Relaxed structures: Sn2GeSi

In Sn2GeSi, every Ge atom was replaced by C or Pb. Each began in the structure of Sn2GeSi, and the atoms and the lattice relaxed within its symmetry.

Sn2GeSi (P3m1), relaxed in BEEF-vdW (VASP):
{"group": "P3m1", "cell": {"a": 4.345, "c": 14.422}, "sites": [["Ge", "1b", "1/3", "2/3", 0.4216], ["Ge", "1b", "1/3", "2/3", 0.8827], ["Si", "1a", 0, 0, 0.6693], ["Si", "1a", 0, 0, 0.8354], ["Sn", "1b", "1/3", "2/3", 0.0699], ["Sn", "1b", "1/3", "2/3", 0.6089], ["Sn", "1c", "2/3", "1/3", 0.1558], ["Sn", "1c", "2/3", "1/3", 0.3564]]}

Sn2GeSi (P3m1), relaxed in r2SCAN+SOC (our DFT code):
{"group": "P3m1", "cell": {"a": 4.271, "c": 14.16}, "sites": [["Ge", "1b", "1/3", "2/3", 0.4199], ["Ge", "1b", "1/3", "2/3", 0.8857], ["Si", "1a", 0, 0, 0.6681], ["Si", "1a", 0, 0, 0.8363], ["Sn", "1b", "1/3", "2/3", 0.0722], ["Sn", "1b", "1/3", "2/3", 0.6067], ["Sn", "1c", "2/3", "1/3", 0.1557], ["Sn", "1c", "2/3", "1/3", 0.3554]]}

Sn2GeSi (P3m1), relaxed in HSE03 (our DFT code):
{"group": "P3m1", "cell": {"a": 4.278, "c": 14.163}, "sites": [["Ge", "1b", "1/3", "2/3", 0.4196], ["Ge", "1b", "1/3", "2/3", 0.886], ["Si", "1a", 0, 0, 0.6679], ["Si", "1a", 0, 0, 0.8362], ["Sn", "1b", "1/3", "2/3", 0.0729], ["Sn", "1b", "1/3", "2/3", 0.6068], ["Sn", "1c", "2/3", "1/3", 0.1554], ["Sn", "1c", "2/3", "1/3", 0.3551]]}

Sn2GeSi (P3m1), relaxed in HSE06 (our DFT code):
{"group": "P3m1", "cell": {"a": 4.273, "c": 14.133}, "sites": [["Ge", "1b", "1/3", "2/3", 0.4194], ["Ge", "1b", "1/3", "2/3", 0.8863], ["Si", "1a", 0, 0, 0.6678], ["Si", "1a", 0, 0, 0.8364], ["Sn", "1b", "1/3", "2/3", 0.0733], ["Sn", "1b", "1/3", "2/3", 0.6066], ["Sn", "1c", "2/3", "1/3", 0.1553], ["Sn", "1c", "2/3", "1/3", 0.355]]}

Sn2PbSi (P3m1), relaxed in r2SCAN (our DFT code):
{"group": "P3m1", "cell": {"a": 4.493, "c": 14.898}, "sites": [["Pb", "1b", "1/3", "2/3", 0.4209], ["Pb", "1b", "1/3", "2/3", 0.8875], ["Si", "1a", 0, 0, 0.6689], ["Si", "1a", 0, 0, 0.8289], ["Sn", "1b", "1/3", "2/3", 0.0829], ["Sn", "1b", "1/3", "2/3", 0.6158], ["Sn", "1c", "2/3", "1/3", 0.1524], ["Sn", "1c", "2/3", "1/3", 0.3427]]}

Sn2PbSi (P3m1), relaxed in BEEF-vdW (VASP):
{"group": "P3m1", "cell": {"a": 4.583, "c": 15.22}, "sites": [["Pb", "1b", "1/3", "2/3", 0.4228], ["Pb", "1b", "1/3", "2/3", 0.8854], ["Si", "1a", 0, 0, 0.6701], ["Si", "1a", 0, 0, 0.8275], ["Sn", "1b", "1/3", "2/3", 0.0815], ["Sn", "1b", "1/3", "2/3", 0.6188], ["Sn", "1c", "2/3", "1/3", 0.1516], ["Sn", "1c", "2/3", "1/3", 0.3422]]}

Sn2PbSi (P3m1), relaxed in r2SCAN+SOC (our DFT code):
{"group": "P3m1", "cell": {"a": 4.489, "c": 14.864}, "sites": [["Pb", "1b", "1/3", "2/3", 0.4209], ["Pb", "1b", "1/3", "2/3", 0.8873], ["Si", "1a", 0, 0, 0.6688], ["Si", "1a", 0, 0, 0.8293], ["Sn", "1b", "1/3", "2/3", 0.0826], ["Sn", "1b", "1/3", "2/3", 0.6159], ["Sn", "1c", "2/3", "1/3", 0.1521], ["Sn", "1c", "2/3", "1/3", 0.3431]]}

Sn2PbSi (P3m1), relaxed in HSE03 (our DFT code):
{"group": "P3m1", "cell": {"a": 4.495, "c": 14.871}, "sites": [["Pb", "1b", "1/3", "2/3", 0.4201], ["Pb", "1b", "1/3", "2/3", 0.8878], ["Si", "1a", 0, 0, 0.6686], ["Si", "1a", 0, 0, 0.8293], ["Sn", "1b", "1/3", "2/3", 0.0833], ["Sn", "1b", "1/3", "2/3", 0.6153], ["Sn", "1c", "2/3", "1/3", 0.1524], ["Sn", "1c", "2/3", "1/3", 0.3433]]}

Sn2PbSi (P3m1), relaxed in HSE06 (our DFT code):
{"group": "P3m1", "cell": {"a": 4.487, "c": 14.832}, "sites": [["Pb", "1b", "1/3", "2/3", 0.4199], ["Pb", "1b", "1/3", "2/3", 0.8879], ["Si", "1a", 0, 0, 0.6684], ["Si", "1a", 0, 0, 0.8295], ["Sn", "1b", "1/3", "2/3", 0.0834], ["Sn", "1b", "1/3", "2/3", 0.615], ["Sn", "1c", "2/3", "1/3", 0.1524], ["Sn", "1c", "2/3", "1/3", 0.3435]]}

Sn2PbSi (P3m1), relaxed in LDA (CP2K):
{"group": "P3m1", "cell": {"a": 4.385, "c": 14.493}, "sites": [["Pb", "1b", "1/3", "2/3", 0.4195], ["Pb", "1b", "1/3", "2/3", 0.8887], ["Si", "1a", 0, 0, 0.6676], ["Si", "1a", 0, 0, 0.8305], ["Sn", "1b", "1/3", "2/3", 0.0831], ["Sn", "1b", "1/3", "2/3", 0.6138], ["Sn", "1c", "2/3", "1/3", 0.1527], ["Sn", "1c", "2/3", "1/3", 0.3439]]}

Sn2PbSi (P3m1), held on the lattice of Sn2GeSi, relaxed in r2SCAN (our DFT code):
{"group": "P3m1", "cell": {"a": 4.272, "c": 14.167}, "sites": [["Pb", "1b", "1/3", "2/3", 0.4235], ["Pb", "1b", "1/3", "2/3", 0.8865], ["Si", "1a", 0, 0, 0.6675], ["Si", "1a", 0, 0, 0.8297], ["Sn", "1b", "1/3", "2/3", 0.0806], ["Sn", "1b", "1/3", "2/3", 0.6174], ["Sn", "1c", "2/3", "1/3", 0.1527], ["Sn", "1c", "2/3", "1/3", 0.3421]]}

Sn2PbSi (P3m1), held on the lattice of Sn2GeSi, relaxed in BEEF-vdW (VASP):
{"group": "P3m1", "cell": {"a": 4.346, "c": 14.421}, "sites": [["Pb", "1b", "1/3", "2/3", 0.4247], ["Pb", "1b", "1/3", "2/3", 0.8852], ["Si", "1a", 0, 0, 0.6683], ["Si", "1a", 0, 0, 0.8287], ["Sn", "1b", "1/3", "2/3", 0.0799], ["Sn", "1b", "1/3", "2/3", 0.6193], ["Sn", "1c", "2/3", "1/3", 0.1521], ["Sn", "1c", "2/3", "1/3", 0.3417]]}

Sn2PbSi (P3m1), held on the lattice of Sn2GeSi, relaxed in r2SCAN+SOC (our DFT code):
{"group": "P3m1", "cell": {"a": 4.271, "c": 14.162}, "sites": [["Pb", "1b", "1/3", "2/3", 0.4234], ["Pb", "1b", "1/3", "2/3", 0.8865], ["Si", "1a", 0, 0, 0.6675], ["Si", "1a", 0, 0, 0.83], ["Sn", "1b", "1/3", "2/3", 0.0805], ["Sn", "1b", "1/3", "2/3", 0.6171], ["Sn", "1c", "2/3", "1/3", 0.1526], ["Sn", "1c", "2/3", "1/3", 0.3424]]}

Sn2PbSi (P3m1), held on the lattice of Sn2GeSi, relaxed in HSE03 (our DFT code):
{"group": "P3m1", "cell": {"a": 4.278, "c": 14.165}, "sites": [["Pb", "1b", "1/3", "2/3", 0.4228], ["Pb", "1b", "1/3", "2/3", 0.8867], ["Si", "1a", 0, 0, 0.6674], ["Si", "1a", 0, 0, 0.8301], ["Sn", "1b", "1/3", "2/3", 0.081], ["Sn", "1b", "1/3", "2/3", 0.6168], ["Sn", "1c", "2/3", "1/3", 0.1527], ["Sn", "1c", "2/3", "1/3", 0.3426]]}

Sn2PbSi (P3m1), held on the lattice of Sn2GeSi, relaxed in HSE06 (our DFT code):
{"group": "P3m1", "cell": {"a": 4.272, "c": 14.136}, "sites": [["Pb", "1b", "1/3", "2/3", 0.4223], ["Pb", "1b", "1/3", "2/3", 0.8871], ["Si", "1a", 0, 0, 0.6672], ["Si", "1a", 0, 0, 0.8303], ["Sn", "1b", "1/3", "2/3", 0.0813], ["Sn", "1b", "1/3", "2/3", 0.6163], ["Sn", "1c", "2/3", "1/3", 0.1528], ["Sn", "1c", "2/3", "1/3", 0.3428]]}
